Computed properties of Ti4WIr3 (I4/mmm)

Ti4WIr3 was modelled from Ti4MoIr3 (I4/mmm) by replacing Mo by W.

r2SCAN: meta-GGA DFT (our DFT code), gave the structure
PBEsol: plane-wave DFT (our DFT code), relaxed for itself

Computing times, on virtual CPUs of a shared AMD EPYC server
Method | k-points | One run
r2SCAN (our DFT code) | 9×9×9 | 74 s on 1 CPU
PBEsol (our DFT code) | 9×9×9 | 48 s on 1 CPU
OFR2 (VASP) | 9×9×9 | not given
LAK (VASP) | 9×9×9 | not given
HSE06 (our DFT code) | 7×7×7 | 39 s on 6 CPUs
HISS (our DFT code) | 7×7×7 | 51 s on 6 CPUs
One run is the wall time to compute the 8-atom cell from scratch, at fixed geometry with those k-points, plus any analysis of its bands, orbitals and charges, which differs between methods.

The resistivity is only the part that phonons cause in a perfect, ordered crystal, by the Boltzmann equation with harmonic phonons and no thermal expansion. In tests, half of 74 compounds measured 1.1 to 2 times r2SCAN's value, or 1.2 to 2.1 times PBEsol's, in part from their defects. A quarter measured more, carbides often several times as much, and a few about a third less than was computed. Spin-orbit coupling is left out, and can matter with Ir or W: in tests with Ta, W, Re, Ir and Pt, leaving it out put the resistivity 4 to 36% low. The mean over directions is the inverse of the mean conductivity, and is near a polycrystal's value.

The crystal is tetragonal (I4/mmm). Its primitive cell in POSCAR format:
Ti4WIr3
1.0
-4.4115 0 0
0 4.4115 0
2.2058 -2.2058 -6.1571
Ti W Ir
4 1 3
Direct
0.8758 0.3758 0.7516
0.1242 0.6242 0.2484
0.3758 0.8758 0.7516
0.6242 0.1242 0.2484
0 0 0
0.5 0.5 0
0.7477 0.7477 0.4954
0.2523 0.2523 0.5046

At 0 K, r2SCAN finds no imaginary vibration in a supercell of 216 atoms.

Property | r2SCAN | PBEsol
Formation energy (eV/atom) | −0.805 | −0.732
Volume per atom (Å³) | 14.98 | 14.70
Resistivity from phonons at 300 K (mean over directions), in μΩ cm | 32.3 | 27.8
Bulk modulus (GPa) | n/a | 240

It has no band gap in r2SCAN, and the states at the Fermi level are mainly Ti d and Ir d. It has none in HSE06 or HISS either.